Relaxed structures: Sn2Pb3Si3

The amount of P in Sn2Pb3Si3 was varied, by putting it in place of one Si atom (site 1 of 3) in cells of 32 and 16 atoms. In each cell the atoms and the lattice relaxed.

P substituting for Si (site 1 of 3) in Sn2Pb3Si3 (P3m1), 8.33% P, relaxed in LDA (GPAW):
{"group": "P3m1", "cell": {"a": 8.751, "c": 14.406}, "sites": [["P", "1a", 0, 0, 0.4036], ["Pb", "1a", 0, 0, 0.9083], ["Pb", "1b", "1/3", "2/3", 0.1507], ["Pb", "1c", "2/3", "1/3", 0.6677], ["Pb", "3d", 0.0015, 0.5008, 0.9074], ["Pb", "3d", 0.167, 0.334, 0.6634], ["Pb", "3d", 0.3337, 0.1669, 0.1497], ["Si", "1a", 0, 0, 0.0918], ["Si", "1c", "2/3", "1/3", 0.8509], ["Si", "3d", 0.0002, 0.5001, 0.406], ["Si", "3d", 0.0009, 0.5004, 0.0913], ["Si", "3d", 0.166, 0.3319, 0.8474], ["Sn", "1a", 0, 0, 0.5797], ["Sn", "1b", "1/3", "2/3", 0.3517], ["Sn", "3d", 0.3381, 0.169, 0.3508], ["Sn", "3d", 0.5013, 0.0026, 0.5827]]}

P substituting for Si (site 1 of 3) in Sn2Pb3Si3 (P3m1), 16.7% P, relaxed in LDA (GPAW):
16
Lattice="2.2015 -3.8131 0 -4.403 0 0 0 0 -28.5162" pbc="T T T"
Pb 0 0 -27.257
Si -2.201 -1.271 -26.411
Pb -2.201 -1.271 -23.761
Sn 0 0 -22.577
Si 0 0 -20.021
Sn 0 -2.542 -19.257
Pb 0 -2.542 -16.354
Si 0 0 -15.514
Pb 0 0 -12.868
Si -2.201 -1.271 -12.025
Pb -2.201 -1.271 -9.373
Sn 0 0 -8.25
P 0 0 -5.746
Sn 0 -2.542 -5.114
Pb 0 -2.542 -2.21
Si 0 0 -1.39
